Relaxed structures: Al2B3P5

Films of Al2B3P5 with (010) faces were cut to different thicknesses. Each has the bulk's composition, and bare surfaces. Indices refer to the conventional cell of the ordered crystal (Cm). The in-plane lattice was held at the bulk's, and all atoms relaxed.

Al2B3P5 (Cm), relaxed in PBEsol (GPAW):
{"group": "Cm", "cell": {"a": 11.628, "b": 3.414, "c": 8.498, "beta": 119.03}, "sites": [["Al", "2a", 0.1967, 0, 0.7814], ["Al", "2a", 0.3103, 0.5, 0.2217], ["B", "2a", 0.0051, 0, 0.0021], ["B", "2a", 0.1005, 0.5, 0.3903], ["B", "2a", 0.3961, 0, 0.6122], ["P", "2a", 0.0204, 0, 0.2461], ["P", "2a", 0.0673, 0.5, 0.6013], ["P", "2a", 0.1853, 0, 0.0437], ["P", "2a", 0.2972, 0.5, 0.4886], ["P", "2a", 0.4211, 0, 0.8626]]}

The (010) surface of Al2B3P5 (Cm), 3.4 Å film, relaxed in PBEsol (GPAW):
20
Lattice="10.5601 0.0001 0 -2.298 8.1815 0 0 0 14.7072" pbc="T T F"
P 2.77 2.945 5.764
P -1.298 7.489 6.546
P 7.28 1.413 6.588
P 8.595 4.4 6.564
P 3.728 5.928 6.624
Al 2.666 0.899 6.86
B 3.869 4.019 6.93
B 8.696 2.588 7.193
Al 1.036 3.428 7.167
B -0.736 5.754 7.169
B 5.693 1.663 7.539
B 2.267 6.678 7.514
Al 5.167 7.519 7.54
Al 6.797 4.99 7.847
B 8 8.11 7.777
P 4.464 0.31 8.143
P -0.403 1.837 8.084
P 0.851 5.503 8.119
P 5.131 3.398 8.161
P 6.901 7.036 8.943

The (010) surface of Al2B3P5 (Cm), 5.1 Å film, relaxed in PBEsol (GPAW):
30
Lattice="10.5601 0.0001 0 -2.298 8.1815 0 0 0 16.4144" pbc="T T F"
P 2.564 3.004 6.021
P 8.638 4.409 6.228
P 6.999 1.692 6.438
P 3.324 5.924 6.416
Al 3.002 0.875 6.698
Al 4.964 7.568 6.676
B 3.889 4.112 6.856
B 8.62 2.666 6.977
P -1.092 7.545 7.066
B -0.814 5.596 7.25
B 10.289 0.015 8.207
P 4.632 0.238 8.207
B 6.019 1.655 8.207
P 9.948 1.934 8.207
Al 1.476 3.137 8.207
P 5.177 3.535 8.207
Al 7.357 4.653 8.207
P 0.838 5.374 8.207
B 2.564 6.451 8.207
P 6.578 6.906 8.207
B -0.814 5.596 9.165
P -1.092 7.545 9.348
B 8.62 2.666 9.437
B 3.889 4.112 9.559
Al 3.002 0.875 9.717
Al 4.964 7.568 9.739
P 6.999 1.692 9.977
P 3.324 5.924 9.999
P 8.638 4.409 10.186
P 2.564 3.004 10.393

The (010) surface of Al2B3P5 (Cm), 6.8 Å film, relaxed in PBEsol (GPAW):
40
Lattice="10.5601 0.0001 0 -2.298 8.1815 0 0 0 18.1216" pbc="T T F"
P 2.578 2.99 5.98
P 8.709 4.377 6.251
P 6.99 1.699 6.479
P 3.33 5.911 6.543
P -1.347 7.563 6.474
Al 2.797 0.786 6.722
B 3.849 4.063 6.911
Al 4.94 7.583 6.861
B 8.689 2.565 6.95
B -0.711 5.791 6.977
Al 1.312 3.293 7.967
Al 7.203 4.747 8.006
P 4.488 0.273 8.208
B 5.922 1.676 8.218
P 9.979 1.872 8.199
P 5.155 3.546 8.244
P 6.707 6.997 8.199
B -2.277 8.137 8.186
P 0.682 5.542 8.283
B 2.476 6.495 8.258
P 7.111 1.451 9.838
B 8.905 2.405 9.864
P 2.576 2.906 9.923
B 4.152 4.046 9.935
P 8.619 4.364 9.913
B -0.507 5.767 9.904
P 3.55 5.962 9.922
P -1.274 7.637 9.878
Al 3.072 0.656 10.116
Al 5.443 7.384 10.155
B 5.718 1.7 11.145
B 2.26 6.656 11.171
B 7.98 8.154 11.211
Al 0.809 3.492 11.261
Al 6.929 4.877 11.4
P 9.759 1.821 11.578
P 5.082 3.472 11.648
P 0.561 5.79 11.643
P 4.578 0.286 11.87
P 6.709 7.081 12.141
